Tetragonal Lu4CuIn3 from first principles

This crystal was derived from La4CuIn3 (P4/mmm) by replacing La by Lu.

VASP relaxed the cell in r2SCAN, with PBE PAW potentials (Cu, In_d, Lu), a 500 eV cutoff, Gaussian smearing of 0.1 eV. That geometry also served for optPBE-vdW (VASP). A copy was also relaxed with PBEsol (VASP) and the machine-learned potential PET-OMat-S.

Computing times, on virtual CPUs of a shared Intel Xeon server
Method | k-points | One run
r2SCAN (VASP) | 10×10×2 | not given
r2SCAN (GPAW) | 10×10×2 | 4.3 min on 8 CPUs
PBEsol (VASP) | 10×10×2 | not given
optPBE-vdW (VASP) | 10×10×2 | not given
PET-OMat-S | n/a | under 1 s on 1 CPU
One run is the wall time to compute the 8-atom cell from scratch, at fixed geometry with those k-points, plus any analysis of its bands, orbitals and charges, which differs between methods.

optPBE-vdW is a nonlocal van der Waals functional whose exchange was fitted to molecular dimers. The density of states is a broadened average over interpolated bands, and can be 20% or more from the value at the Fermi level itself.

The crystal is tetragonal (P4/mmm). Its primitive cell in JSON:
{"lattice_angstrom": [[3.417, 0.0, 0.0], [0.0, 3.417, 0.0], [0.0, 0.0, 15.9848]], "species": ["Cu", "In", "In", "In", "Lu", "Lu", "Lu", "Lu"], "fractional": [[0.5, 0.5, 0.0], [0.5, 0.5, 0.5], [0.5, 0.5, 0.2348], [0.5, 0.5, 0.7652], [0.0, 0.0, 0.1017], [0.0, 0.0, 0.8983], [0.0, 0.0, 0.3664], [0.0, 0.0, 0.6336]]}

Property | Method and value
Formation energy (eV/atom) | r2SCAN gives −0.457, PBEsol gives −0.397, PET-OMat-S gives −0.388
Volume per atom (Å³) | r2SCAN gives 23.33, PBEsol gives 22.64, PET-OMat-S gives 23.75
Bulk modulus (GPa) | PET-OMat-S gives 62
Density of states at E_F (states/eV per atom) | r2SCAN gives 0.59, PBEsol gives 0.69, optPBE-vdW gives 0.70

It has no band gap in r2SCAN.

At 0 K, PET-OMat-S finds no imaginary vibration in a supercell of 32 atoms.